Relaxed structures: Ba2Ir3O8

In Ba2Ir3O8, one O atom in 16 (site 2 of 3) was replaced by N, F or Cl. All runs used one cell of 26 atoms, in which the atoms and the lattice relaxed.

Ba2Ir3O8 (C2/m), relaxed in r2SCAN+D3(BJ)-ATM:
{"group": "C2/m", "cell": {"a": 11.883, "b": 6.437, "c": 5.437, "beta": 110.39}, "sites": [["Ba", "4i", 0.2163, 0.5, 0.1727], ["Ir", "2a", 0, 0, 0], ["Ir", "4h", 0, 0.2539, 0.5], ["O", "4i", 0.0868, 0, 0.4058], ["O", "4i", 0.0968, 0.5, 0.4773], ["O", "8j", 0.0895, 0.2144, 0.8801]]}

Ba2Ir3O8 (C2/m), relaxed in HSEsol:
{"group": "C2/m", "cell": {"a": 11.788, "b": 6.374, "c": 5.372, "beta": 110.42}, "sites": [["Ba", "4i", 0.217, 0.5, 0.1735], ["Ir", "2a", 0, 0, 0], ["Ir", "4h", 0, 0.2538, 0.5], ["O", "4i", 0.086, 0, 0.405], ["O", "4i", 0.0956, 0.5, 0.4772], ["O", "8j", 0.0895, 0.213, 0.8808]]}

Ba2Ir3O8 (C2/m), relaxed in HSE06:
{"group": "C2/m", "cell": {"a": 11.945, "b": 6.413, "c": 5.406, "beta": 110.47}, "sites": [["Ba", "4i", 0.2167, 0.5, 0.1741], ["Ir", "2a", 0, 0, 0], ["Ir", "4h", 0, 0.254, 0.5], ["O", "4i", 0.086, 0, 0.4053], ["O", "4i", 0.0948, 0.5, 0.4759], ["O", "8j", 0.0891, 0.2126, 0.8809]]}

N substituting for O (site 2 of 3) in Ba2Ir3O8 (C2/m), 1 in 16, relaxed in r2SCAN:
26
Lattice="0 -6.4064 0 -5.9905 3.2032 -0.009 3.8302 0 -10.2207" pbc="T T T"
Ir -2.158 -3.203 -10.223
O 2.55 -5.031 -9.619
O 2.55 -1.375 -9.619
Ba 0.083 0 -9.317
O -1.861 -3.203 -8.198
O -1.884 0 -7.739
Ir 2.819 -4.751 -7.639
N 1.744 -3.203 -7.599
Ir 2.819 -1.655 -7.639
O 1.601 0 -7.169
Ba -0.389 -3.203 -6.028
O -2.757 -1.842 -5.733
O -2.757 1.842 -5.733
Ir 1.9 0 -5.102
O 0.632 -5.016 -4.492
O 0.632 -1.391 -4.492
Ba -1.811 0 -4.232
O -3.808 -3.203 -3.044
O -3.835 0 -2.686
Ir -5.031 -1.577 -2.565
Ir -5.031 1.577 -2.565
O -0.25 -3.203 -2.438
O -0.252 0 -2.092
Ba -2.257 -3.203 -0.887
O -4.709 -1.826 -0.624
O -4.709 1.826 -0.624

N substituting for O (site 2 of 3) in Ba2Ir3O8 (C2/m), 1 in 16, relaxed in PBEsol:
26
Lattice="0 -6.3965 0 -5.9069 3.1983 0.0128 3.8139 0 -10.2123" pbc="T T T"
Ir -2.09 -3.198 -10.194
O 2.535 -5.025 -9.606
O 2.535 -1.372 -9.606
Ba 0.122 0 -9.302
O -1.805 -3.198 -8.175
O -1.833 0 -7.734
Ir 2.807 -4.749 -7.634
N 1.738 -3.198 -7.579
Ir 2.807 -1.647 -7.634
O 1.608 0 -7.156
Ba -0.355 -3.198 -6.013
O -2.685 -1.841 -5.71
O -2.685 1.841 -5.71
Ir 1.891 0 -5.097
O 0.627 -5.007 -4.486
O 0.627 -1.39 -4.486
Ba -1.765 0 -4.22
O -3.749 -3.198 -3.025
O -3.766 0 -2.686
Ir -4.952 -1.577 -2.54
Ir -4.952 1.577 -2.54
O -0.24 -3.198 -2.411
O -0.237 0 -2.081
Ba -2.228 -3.198 -0.869
O -4.627 -1.822 -0.603
O -4.627 1.822 -0.603

N substituting for O (site 2 of 3) in Ba2Ir3O8 (C2/m), 1 in 16, relaxed in r2SCAN+D3(BJ)-ATM:
26
Lattice="0 -6.3947 0 -5.9666 3.1973 -0.0079 3.8167 0 -10.2109" pbc="T T T"
Ir -2.148 -3.197 -10.212
O 2.539 -5.021 -9.609
O 2.539 -1.374 -9.609
Ba 0.086 0 -9.31
O -1.846 -3.197 -8.19
O -1.871 0 -7.728
Ir 2.809 -4.743 -7.632
N 1.734 -3.197 -7.596
Ir 2.809 -1.652 -7.632
O 1.591 0 -7.161
Ba -0.385 -3.197 -6.021
O -2.743 -1.837 -5.726
O -2.743 1.837 -5.726
Ir 1.893 0 -5.098
O 0.627 -5.005 -4.487
O 0.627 -1.39 -4.487
Ba -1.802 0 -4.228
O -3.788 -3.197 -3.041
O -3.814 0 -2.679
Ir -5.011 -1.574 -2.561
Ir -5.011 1.574 -2.561
O -0.253 -3.197 -2.439
O -0.257 0 -2.088
Ba -2.25 -3.197 -0.885
O -4.686 -1.822 -0.622
O -4.686 1.822 -0.622

N substituting for O (site 2 of 3) in Ba2Ir3O8 (C2/m), 1 in 16, relaxed in HSEsol:
26
Lattice="0 -6.3467 0 -5.9324 3.1734 -0.0154 3.7818 0 -10.0474" pbc="T T T"
Ir -2.15 -3.173 -10.052
O 2.545 -4.986 -9.475
O 2.545 -1.361 -9.475
Ba 0.078 0 -9.146
O -1.872 -3.173 -8.052
O -1.867 0 -7.63
Ir 2.783 -4.704 -7.513
N 1.701 -3.173 -7.494
Ir 2.783 -1.643 -7.513
O 1.586 0 -7.057
Ba -0.405 -3.173 -5.934
O -2.759 -1.817 -5.633
O -2.759 1.817 -5.633
Ir 1.879 0 -5.021
O 0.602 -4.99 -4.415
O 0.602 -1.357 -4.415
Ba -1.788 0 -4.164
O -3.766 -3.173 -3.006
O -3.823 0 -2.634
Ir -4.975 -1.562 -2.531
Ir -4.975 1.562 -2.531
O -0.24 -3.173 -2.381
O -0.236 0 -2.052
Ba -2.25 -3.173 -0.881
O -4.653 -1.829 -0.601
O -4.653 1.829 -0.601

N substituting for O (site 2 of 3) in Ba2Ir3O8 (C2/m), 1 in 16, relaxed in HSE06:
26
Lattice="0 -6.3863 0 -6.0093 3.1931 -0.0196 3.8239 0 -10.1095" pbc="T T T"
Ir -2.185 -3.193 -10.117
O 2.581 -5.016 -9.536
O 2.581 -1.37 -9.536
Ba 0.063 0 -9.198
O -1.899 -3.193 -8.105
O -1.898 0 -7.681
Ir 2.816 -4.73 -7.559
Ir 2.816 -1.656 -7.559
N 1.731 -3.193 -7.529
O 1.604 0 -7.103
Ba -0.416 -3.193 -5.976
O -2.804 -1.829 -5.669
O -2.804 1.829 -5.669
Ir 1.9 0 -5.053
O 0.611 -5.023 -4.444
O 0.611 -1.363 -4.444
Ba -1.819 0 -4.19
O -3.819 -3.193 -3.027
O -3.885 0 -2.659
Ir -5.043 -1.571 -2.552
Ir -5.043 1.571 -2.552
O -0.241 -3.193 -2.395
O -0.241 0 -2.068
Ba -2.275 -3.193 -0.895
O -4.72 -1.842 -0.609
O -4.72 1.842 -0.609

F substituting for O (site 2 of 3) in Ba2Ir3O8 (C2/m), 1 in 16, relaxed in r2SCAN:
26
Lattice="0 -6.4708 0 -5.9662 3.2354 0.0071 3.8422 0 -10.2458" pbc="T T T"
O 2.544 -5.079 -9.651
O 2.544 -1.391 -9.651
Ba 0.13 0 -9.385
O -1.87 -3.235 -8.179
O -1.884 0 -7.843
Ir -3.028 -1.645 -7.689
Ir -3.028 1.645 -7.689
F 1.625 -3.235 -7.411
O 1.717 0 -7.214
Ba -0.442 -3.235 -5.879
O -2.74 -1.844 -5.695
O -2.74 1.844 -5.695
Ir 1.916 0 -5.125
O 0.633 -5.086 -4.518
O 0.633 -1.385 -4.518
Ba -1.823 0 -4.213
O -3.801 -3.235 -3.048
O -3.813 0 -2.666
Ir 0.959 -4.83 -2.575
Ir 0.959 -1.641 -2.575
O -0.239 -3.235 -2.478
O -0.247 0 -2.089
Ba -2.226 -3.235 -0.919
O -4.671 -1.85 -0.625
O -4.671 1.85 -0.625
Ir -0.005 0 -0.029

F substituting for O (site 2 of 3) in Ba2Ir3O8 (C2/m), 1 in 16, relaxed in PBEsol:
26
Lattice="0 -6.4569 0 -5.8864 3.2284 0.0313 3.8324 0 -10.2344" pbc="T T T"
O 2.539 -5.07 -9.639
O 2.539 -1.387 -9.639
Ba 0.17 0 -9.361
O -1.814 -3.228 -8.159
O -1.824 0 -7.827
Ir -2.955 -1.641 -7.658
Ir -2.955 1.641 -7.658
F 1.64 -3.228 -7.371
O 1.728 0 -7.199
Ba -0.422 -3.228 -5.862
O -2.673 -1.837 -5.67
O -2.673 1.837 -5.67
Ir 1.908 0 -5.121
O 0.63 -5.073 -4.512
O 0.63 -1.384 -4.512
Ba -1.778 0 -4.195
O -3.743 -3.228 -3.027
O -3.747 0 -2.662
Ir 0.956 -4.822 -2.573
Ir 0.956 -1.635 -2.573
O -0.23 -3.228 -2.449
O -0.23 0 -2.082
Ba -2.197 -3.228 -0.901
O -4.594 -1.843 -0.603
O -4.594 1.843 -0.603
Ir -0.001 0 -0.029

F substituting for O (site 2 of 3) in Ba2Ir3O8 (C2/m), 1 in 16, relaxed in r2SCAN+D3(BJ)-ATM:
26
Lattice="0 -6.4578 0 -5.942 3.2289 0.0086 3.8293 0 -10.2348" pbc="T T T"
O 2.534 -5.067 -9.641
O 2.534 -1.39 -9.641
Ba 0.133 0 -9.374
O -1.855 -3.229 -8.168
O -1.869 0 -7.828
Ir -3.014 -1.641 -7.68
Ir -3.014 1.641 -7.68
F 1.613 -3.229 -7.413
O 1.705 0 -7.205
Ba -0.437 -3.229 -5.873
O -2.726 -1.838 -5.688
O -2.726 1.838 -5.688
Ir 1.909 0 -5.12
O 0.628 -5.074 -4.513
O 0.628 -1.384 -4.513
Ba -1.812 0 -4.207
O -3.779 -3.229 -3.044
O -3.791 0 -2.657
Ir 0.956 -4.82 -2.572
Ir 0.956 -1.638 -2.572
O -0.242 -3.229 -2.479
O -0.25 0 -2.085
Ba -2.218 -3.229 -0.917
O -4.648 -1.845 -0.622
O -4.648 1.845 -0.622
Ir -0.004 0 -0.029

F substituting for O (site 2 of 3) in Ba2Ir3O8 (C2/m), 1 in 16, relaxed in HSEsol:
26
Lattice="0 -6.3947 0 -5.9069 3.1974 0.0064 3.803 0 -10.0968" pbc="T T T"
O 2.546 -5.02 -9.525
O 2.546 -1.375 -9.525
Ba 0.127 0 -9.239
O -1.865 -3.197 -8.062
O -1.851 0 -7.733
Ir -3.01 -1.626 -7.578
Ir -3.01 1.626 -7.578
F 1.621 -3.197 -7.28
O 1.694 0 -7.113
Ba -0.462 -3.197 -5.797
O -2.727 -1.825 -5.601
O -2.727 1.825 -5.601
Ir 1.893 0 -5.052
O 0.608 -5.042 -4.452
O 0.608 -1.352 -4.452
Ba -1.797 0 -4.151
O -3.757 -3.197 -3.016
O -3.795 0 -2.626
Ir 0.955 -4.772 -2.542
Ir 0.955 -1.622 -2.542
O -0.23 -3.197 -2.445
O -0.233 0 -2.06
Ba -2.211 -3.197 -0.919
O -4.608 -1.848 -0.609
O -4.608 1.848 -0.609
Ir -0.009 0 -0.025

F substituting for O (site 2 of 3) in Ba2Ir3O8 (C2/m), 1 in 16, relaxed in HSE06:
26
Lattice="0 -6.4377 0 -5.9806 3.2188 0.001 3.8412 0 -10.1569" pbc="T T T"
O 2.577 -5.056 -9.585
O 2.577 -1.382 -9.585
Ba 0.109 0 -9.289
O -1.896 -3.219 -8.111
O -1.887 0 -7.785
Ir -3.054 -1.64 -7.629
Ir -3.054 1.64 -7.629
F 1.625 -3.219 -7.337
O 1.71 0 -7.157
Ba -0.47 -3.219 -5.831
O -2.768 -1.84 -5.638
O -2.768 1.84 -5.638
Ir 1.916 0 -5.081
O 0.619 -5.078 -4.479
O 0.619 -1.36 -4.479
Ba -1.827 0 -4.178
O -3.805 -3.219 -3.036
O -3.852 0 -2.654
Ir 0.966 -4.804 -2.557
Ir 0.966 -1.634 -2.557
O -0.23 -3.219 -2.455
O -0.236 0 -2.073
Ba -2.236 -3.219 -0.927
O -4.673 -1.861 -0.616
O -4.673 1.861 -0.616
Ir -0.008 0 -0.026

Cl substituting for O (site 2 of 3) in Ba2Ir3O8 (C2/m), 1 in 16, relaxed in r2SCAN:
26
Lattice="0 -6.5463 0 -6.1017 3.2731 0.0795 4.0557 0 -10.1402" pbc="T T T"
O 2.828 -5.179 -9.599
O 2.828 -1.367 -9.599
Ba 0.229 0 -9.212
O -1.74 -3.273 -7.957
O -1.842 0 -7.693
Cl 1.459 -3.273 -7.628
Ir -2.992 -1.683 -7.562
Ir -2.992 1.683 -7.562
O 1.898 0 -7.18
Ba -0.587 -3.273 -5.493
O -2.806 -1.862 -5.536
O -2.806 1.862 -5.536
Ir 1.996 0 -5.08
O 0.695 -5.177 -4.484
O 0.695 -1.369 -4.484
Ba -1.85 0 -4.107
O -3.86 -3.273 -2.943
O -3.881 0 -2.574
O -0.173 -3.273 -2.452
Ir -5.062 -1.614 -2.471
Ir -5.062 1.614 -2.471
O -0.154 0 -2.067
Ba -2.219 -3.273 -0.876
O -4.707 -1.888 -0.529
O -4.707 1.888 -0.529
Ir -6.016 -3.273 0.061

Cl substituting for O (site 2 of 3) in Ba2Ir3O8 (C2/m), 1 in 16, relaxed in PBEsol:
26
Lattice="0 -6.5353 0 -6.0084 3.2676 0.1003 4.0284 0 -10.1321" pbc="T T T"
O 2.798 -5.173 -9.586
O 2.798 -1.362 -9.586
Ba 0.268 0 -9.202
O -1.677 -3.268 -7.944
O -1.785 0 -7.694
Cl 1.484 -3.268 -7.6
Ir -2.923 -1.679 -7.535
Ir -2.923 1.679 -7.535
O 1.894 0 -7.16
Ba -0.553 -3.268 -5.493
O -2.734 -1.855 -5.517
O -2.734 1.855 -5.517
Ir 1.983 0 -5.075
O 0.689 -5.166 -4.477
O 0.689 -1.369 -4.477
Ba -1.805 0 -4.093
O -3.798 -3.268 -2.921
O -3.808 0 -2.571
O -0.168 -3.268 -2.425
Ir -4.979 -1.613 -2.446
Ir -4.979 1.613 -2.446
O -0.145 0 -2.058
Ba -2.188 -3.268 -0.855
O -4.625 -1.882 -0.509
O -4.625 1.882 -0.509
Ir -5.924 -3.268 0.084

Cl substituting for O (site 2 of 3) in Ba2Ir3O8 (C2/m), 1 in 16, relaxed in r2SCAN+D3(BJ)-ATM:
26
Lattice="0 -6.5332 0 -6.0762 3.2666 0.0792 4.0383 0 -10.1292" pbc="T T T"
O 2.812 -5.168 -9.589
O 2.812 -1.365 -9.589
Ba 0.234 0 -9.205
O -1.728 -3.267 -7.948
O -1.831 0 -7.682
Cl 1.441 -3.267 -7.63
Ir -2.981 -1.678 -7.554
Ir -2.981 1.678 -7.554
O 1.883 0 -7.17
Ba -0.584 -3.267 -5.488
O -2.795 -1.854 -5.53
O -2.795 1.854 -5.53
Ir 1.986 0 -5.075
O 0.687 -5.166 -4.478
O 0.687 -1.368 -4.478
Ba -1.837 0 -4.103
O -3.839 -3.267 -2.941
O -3.858 0 -2.57
O -0.176 -3.267 -2.45
Ir -5.039 -1.61 -2.467
Ir -5.039 1.61 -2.467
O -0.157 0 -2.062
Ba -2.21 -3.267 -0.875
O -4.682 -1.883 -0.528
O -4.682 1.883 -0.528
Ir -5.989 -3.267 0.062

Cl substituting for O (site 2 of 3) in Ba2Ir3O8 (C2/m), 1 in 16, relaxed in HSEsol:
26
Lattice="0 -6.4738 0 -6.0472 3.2369 0.0801 4.0226 0 -9.9855" pbc="T T T"
O 2.843 -5.119 -9.464
O 2.843 -1.355 -9.464
Ba 0.206 0 -9.048
O -1.724 -3.237 -7.837
O -1.807 0 -7.572
Cl 1.477 -3.237 -7.481
Ir -2.969 -1.669 -7.443
Ir -2.969 1.669 -7.443
O 1.879 0 -7.077
Ba -0.601 -3.237 -5.412
O -2.796 -1.845 -5.436
O -2.796 1.845 -5.436
Ir 1.974 0 -5.006
O 0.667 -5.137 -4.417
O 0.667 -1.336 -4.417
Ba -1.82 0 -4.049
O -3.824 -3.237 -2.904
O -3.872 0 -2.543
O -0.17 -3.237 -2.42
Ir -5.013 -1.594 -2.439
Ir -5.013 1.595 -2.439
O -0.139 0 -2.04
Ba -2.209 -3.237 -0.863
O -4.65 -1.883 -0.514
O -4.65 1.883 -0.514
Ir -5.963 -3.237 0.064

Cl substituting for O (site 2 of 3) in Ba2Ir3O8 (C2/m), 1 in 16, relaxed in HSE06:
26
Lattice="0 -6.5154 0 -6.131 3.2577 0.0785 4.0747 0 -10.0474" pbc="T T T"
O 2.895 -5.149 -9.527
O 2.895 -1.366 -9.527
Ba 0.178 0 -9.09
O -1.754 -3.258 -7.887
O -1.836 0 -7.609
Cl 1.504 -3.258 -7.518
Ir -3.009 -1.683 -7.49
Ir -3.009 1.683 -7.49
O 1.906 0 -7.127
O -2.836 -1.863 -5.466
O -2.836 1.863 -5.466
Ba -0.61 -3.258 -5.448
Ir 2.002 0 -5.036
O 0.683 -5.171 -4.449
O 0.683 -1.344 -4.449
Ba -1.857 0 -4.076
O -3.879 -3.258 -2.923
O -3.939 0 -2.572
Ir -5.084 -1.604 -2.46
Ir -5.084 1.604 -2.46
O -0.171 -3.258 -2.435
O -0.141 0 -2.057
Ba -2.237 -3.258 -0.871
O -4.724 -1.895 -0.521
O -4.724 1.895 -0.521
Ir -6.046 -3.258 0.06
